Relaxed structures: CsCaF3

In CsCaF3, every F atom was replaced by H or Br. Each began in the structure of CsCaF3, and the atoms and the lattice relaxed within its symmetry.

CsCaF3 (Pm-3m), relaxed in PBEsol (Quantum ESPRESSO):
{"group": "Pm-3m", "cell": {"a": 4.491}, "sites": [["Ca", "1b", 0.5, 0.5, 0.5], ["Cs", "1a", 0, 0, 0], ["F", "3c", 0, 0.5, 0.5]]}

CsCaF3 (Pm-3m), relaxed in PBE (VASP):
{"group": "Pm-3m", "cell": {"a": 4.576}, "sites": [["Ca", "1b", 0.5, 0.5, 0.5], ["Cs", "1a", 0, 0, 0], ["F", "3c", 0, 0.5, 0.5]]}

CsCaF3 (Pm-3m), relaxed in PBE+D3(BJ) (CP2K):
{"group": "Pm-3m", "cell": {"a": 4.561}, "sites": [["Ca", "1b", 0.5, 0.5, 0.5], ["Cs", "1a", 0, 0, 0], ["F", "3c", 0, 0.5, 0.5]]}

CsCaH3 (Pm-3m), relaxed in PBEsol (Quantum ESPRESSO):
{"group": "Pm-3m", "cell": {"a": 4.538}, "sites": [["Ca", "1b", 0.5, 0.5, 0.5], ["Cs", "1a", 0, 0, 0], ["H", "3c", 0, 0.5, 0.5]]}

CsCaH3 (Pm-3m), relaxed in PBE (VASP):
{"group": "Pm-3m", "cell": {"a": 4.623}, "sites": [["Ca", "1b", 0.5, 0.5, 0.5], ["Cs", "1a", 0, 0, 0], ["H", "3c", 0, 0.5, 0.5]]}

CsCaH3 (Pm-3m), relaxed in PBE+D3(BJ) (CP2K):
{"group": "Pm-3m", "cell": {"a": 4.577}, "sites": [["Ca", "1b", 0.5, 0.5, 0.5], ["Cs", "1a", 0, 0, 0], ["H", "3c", 0, 0.5, 0.5]]}

CsCaBr3 (Pm-3m), relaxed in PBEsol (Quantum ESPRESSO):
{"group": "Pm-3m", "cell": {"a": 5.637}, "sites": [["Br", "3c", 0, 0.5, 0.5], ["Ca", "1b", 0.5, 0.5, 0.5], ["Cs", "1a", 0, 0, 0]]}
